Sc2Zr2BiSb (I4mm)

Sc2Zr2BiSb was derived from Sc2Ti2BiSb (I4mm) by replacing Ti by Zr.

How was it computed?
The DFT code relaxed the cell in r2SCAN, with the DFT code's soft PAW datasets, plane waves to 500 eV, Gaussian smearing of 0.1 eV. A copy was also relaxed with PBEsol and the machine-learned potential PET-OMat-S.

Computing times, on virtual CPUs of a shared Intel Xeon server
Method | k-points | One run
r2SCAN | 10×10×10 | 3.4 min on 1 CPU
PBEsol | 10×10×10 | 1.8 min on 1 CPU
r2SCAN+rVV10 | 10×10×10 | 3 min on 1 CPU
PET-OMat-S | n/a | under 1 s on 1 CPU
One run is the wall time to compute the 6-atom cell from scratch, at fixed geometry with those k-points, plus any analysis of its bands, orbitals and charges, which differs between methods.

The density of states is a broadened average over interpolated bands, and can be 20% or more from the value at the Fermi level itself.

Where are the atoms?
The crystal is tetragonal (I4mm). Its primitive cell in extended XYZ format, in Å:
6
Lattice="0 -4.2022 0 -4.2022 0 0 2.1011 -2.1011 -8.0358" pbc="T T T"
Sc 0 -4.202 -0.017
Sc -2.101 -2.101 -2.493
Zr -2.101 -4.202 -5.348
Zr 0 -2.101 -5.348
Sb 0 -4.202 -7.577
Bi 0 -4.202 -3.016

What does the calculation predict?
Property | Method and value
Formation energy (eV/atom) | r2SCAN gives −0.720, PBEsol gives −0.682, PET-OMat-S gives −0.603
Volume per atom (Å³) | r2SCAN gives 23.65, PBEsol gives 22.76, PET-OMat-S gives 23.78
Bulk modulus (GPa) | PET-OMat-S gives 79
Density of states at E_F (states/eV per atom) | r2SCAN gives 0.99, PBEsol gives 0.96
Highest phonon at Γ (cm⁻¹) | r2SCAN gives 228, PBEsol gives 225, PET-OMat-S gives 220

It has no band gap in r2SCAN, and the states at the Fermi level are mainly Sc d and Zr d.

What is known of its stability?
At 0 K, r2SCAN finds no imaginary vibration at the zone centre.